Relaxed structures: Hf3S5Se

In Hf3S5Se, one S atom in 20 (site 1 of 5) was replaced by P, Cl or As. All runs used one cell of 36 atoms, in which the atoms and the lattice relaxed.

Hf3S5Se (P3m1), relaxed in r2SCAN+D3(BJ) (VASP):
{"group": "P3m1", "cell": {"a": 3.641, "c": 17.763}, "sites": [["Hf", "1a", 0, 0, 0.0009], ["Hf", "1a", 0, 0, 0.3303], ["Hf", "1a", 0, 0, 0.673], ["S", "1b", "1/3", "2/3", 0.2501], ["S", "1b", "1/3", "2/3", 0.9207], ["S", "1c", "2/3", "1/3", 0.081], ["S", "1c", "2/3", "1/3", 0.4104], ["S", "1c", "2/3", "1/3", 0.7518], ["Se", "1b", "1/3", "2/3", 0.5819]]}

P substituting for S (site 1 of 5) in Hf3S5Se (P3m1), 1 in 20, relaxed in r2SCAN+D3(BJ) (VASP):
{"group": "P3m1", "cell": {"a": 7.258, "c": 17.849}, "sites": [["Hf", "1c", "2/3", "1/3", 0.3258], ["Hf", "1c", "2/3", "1/3", 0.6708], ["Hf", "1c", "2/3", "1/3", 0.9992], ["Hf", "3d", 0.1644, 0.3288, 0.3248], ["Hf", "3d", 0.1667, 0.3333, 0.999], ["Hf", "3d", 0.1667, 0.3333, 0.6708], ["P", "1a", 0, 0, 0.2438], ["S", "1a", 0, 0, 0.5906], ["S", "1a", 0, 0, 0.919], ["S", "1b", "1/3", "2/3", 0.0792], ["S", "1b", "1/3", "2/3", 0.7508], ["S", "3d", 0.333, 0.1665, 0.0792], ["S", "3d", 0.3332, 0.1666, 0.7509], ["S", "3d", 0.5, 0.0001, 0.5907], ["S", "3d", 0.5001, 0.0001, 0.919], ["S", "3d", 0.5006, 0.0013, 0.2474], ["Se", "1b", "1/3", "2/3", 0.4184], ["Se", "3d", 0.335, 0.1675, 0.4189]]}

P substituting for S (site 1 of 5) in Hf3S5Se (P3m1), 1 in 20, relaxed in PBE+D3(BJ) (VASP):
{"group": "P3m1", "cell": {"a": 7.208, "c": 17.498}, "sites": [["Hf", "1c", "2/3", "1/3", 0.0001], ["Hf", "1c", "2/3", "1/3", 0.3255], ["Hf", "1c", "2/3", "1/3", 0.6708], ["Hf", "3d", 0.1646, 0.3292, 0.3243], ["Hf", "3d", 0.1667, 0.3333, 0.6707], ["Hf", "3d", 0.1667, 0.3334, 0.9992], ["P", "1a", 0, 0, 0.2401], ["S", "1a", 0, 0, 0.5876], ["S", "1a", 0, 0, 0.9163], ["S", "1b", "1/3", "2/3", 0.0822], ["S", "1b", "1/3", "2/3", 0.7536], ["S", "3d", 0.3321, 0.1661, 0.0825], ["S", "3d", 0.3332, 0.1666, 0.7537], ["S", "3d", 0.5001, 0.0001, 0.5878], ["S", "3d", 0.5004, 0.0007, 0.9166], ["S", "3d", 0.5007, 0.0014, 0.2442], ["Se", "1b", "1/3", "2/3", 0.4214], ["Se", "3d", 0.3347, 0.1674, 0.422]]}

Cl substituting for S (site 1 of 5) in Hf3S5Se (P3m1), 1 in 20, spin-polarized, relaxed in r2SCAN+D3(BJ) (VASP):
{"group": "P3m1", "cell": {"a": 7.261, "c": 17.813}, "sites": [["Cl", "1a", 0, 0, 0.2442], ["Hf", "1c", "2/3", "1/3", 0.3272], ["Hf", "1c", "2/3", "1/3", 0.6698], ["Hf", "1c", "2/3", "1/3", 0.9985], ["Hf", "3d", 0.1666, 0.3332, 0.6698], ["Hf", "3d", 0.1668, 0.3335, 0.9985], ["Hf", "3d", 0.172, 0.344, 0.3298], ["S", "1a", 0, 0, 0.5895], ["S", "1a", 0, 0, 0.9184], ["S", "1b", "1/3", "2/3", 0.0788], ["S", "1b", "1/3", "2/3", 0.7499], ["S", "3d", 0.0023, 0.5011, 0.2481], ["S", "3d", 0.3334, 0.1667, 0.75], ["S", "3d", 0.3334, 0.1667, 0.0789], ["S", "3d", 0.5, 0.0001, 0.5894], ["S", "3d", 0.5001, 0.0001, 0.9184], ["Se", "1b", "1/3", "2/3", 0.4219], ["Se", "3d", 0.3307, 0.1654, 0.4177]]}

Cl substituting for S (site 1 of 5) in Hf3S5Se (P3m1), 1 in 20, spin-polarized, relaxed in PBE+D3(BJ) (VASP):
{"group": "P3m1", "cell": {"a": 7.215, "c": 17.507}, "sites": [["Cl", "1a", 0, 0, 0.2421], ["Hf", "1c", "2/3", "1/3", 0.3273], ["Hf", "1c", "2/3", "1/3", 0.6697], ["Hf", "1c", "2/3", "1/3", 0.9979], ["Hf", "3d", 0.1666, 0.3332, 0.6697], ["Hf", "3d", 0.1667, 0.3335, 0.9982], ["Hf", "3d", 0.1717, 0.3434, 0.33], ["S", "1a", 0, 0, 0.5867], ["S", "1a", 0, 0, 0.9155], ["S", "1b", "1/3", "2/3", 0.0812], ["S", "1b", "1/3", "2/3", 0.7524], ["S", "3d", 0.0001, 0.5001, 0.9154], ["S", "3d", 0.0024, 0.5012, 0.2457], ["S", "3d", 0.3333, 0.1667, 0.7525], ["S", "3d", 0.3339, 0.1669, 0.0811], ["S", "3d", 0.5001, 0.0001, 0.5866], ["Se", "1b", "1/3", "2/3", 0.4253], ["Se", "3d", 0.331, 0.1655, 0.4213]]}

As substituting for S (site 1 of 5) in Hf3S5Se (P3m1), 1 in 20, relaxed in r2SCAN+D3(BJ) (VASP):
{"group": "P3m1", "cell": {"a": 7.263, "c": 17.892}, "sites": [["As", "1a", 0, 0, 0.2374], ["Hf", "1c", "2/3", "1/3", 0.327], ["Hf", "1c", "2/3", "1/3", 0.6709], ["Hf", "1c", "2/3", "1/3", 0.9982], ["Hf", "3d", 0.1659, 0.3319, 0.3274], ["Hf", "3d", 0.1667, 0.3333, 0.6708], ["Hf", "3d", 0.1667, 0.3334, 0.9981], ["S", "1a", 0, 0, 0.5909], ["S", "1a", 0, 0, 0.9184], ["S", "1b", "1/3", "2/3", 0.0782], ["S", "1b", "1/3", "2/3", 0.7506], ["S", "3d", 0, 0.5, 0.9184], ["S", "3d", 0.3332, 0.1666, 0.7506], ["S", "3d", 0.3333, 0.1666, 0.078], ["S", "3d", 0.5, 0.0001, 0.591], ["S", "3d", 0.5003, 0.0007, 0.2489], ["Se", "1b", "1/3", "2/3", 0.4199], ["Se", "3d", 0.3347, 0.1674, 0.4196]]}

As substituting for S (site 1 of 5) in Hf3S5Se (P3m1), 1 in 20, relaxed in PBE+D3(BJ) (VASP):
{"group": "P3m1", "cell": {"a": 7.212, "c": 17.542}, "sites": [["As", "1a", 0, 0, 0.2333], ["Hf", "1c", "2/3", "1/3", 0.3265], ["Hf", "1c", "2/3", "1/3", 0.6708], ["Hf", "1c", "2/3", "1/3", 0.9994], ["Hf", "3d", 0.1662, 0.3324, 0.3269], ["Hf", "3d", 0.1667, 0.3333, 0.6707], ["Hf", "3d", 0.1668, 0.3336, 0.9982], ["S", "1a", 0, 0, 0.5879], ["S", "1a", 0, 0, 0.9158], ["S", "1b", "1/3", "2/3", 0.0813], ["S", "1b", "1/3", "2/3", 0.7533], ["S", "3d", 0.3322, 0.1661, 0.0814], ["S", "3d", 0.3331, 0.1666, 0.7534], ["S", "3d", 0.5001, 0.0002, 0.588], ["S", "3d", 0.5003, 0.0007, 0.2456], ["S", "3d", 0.5004, 0.0008, 0.916], ["Se", "1b", "1/3", "2/3", 0.423], ["Se", "3d", 0.3347, 0.1673, 0.4226]]}
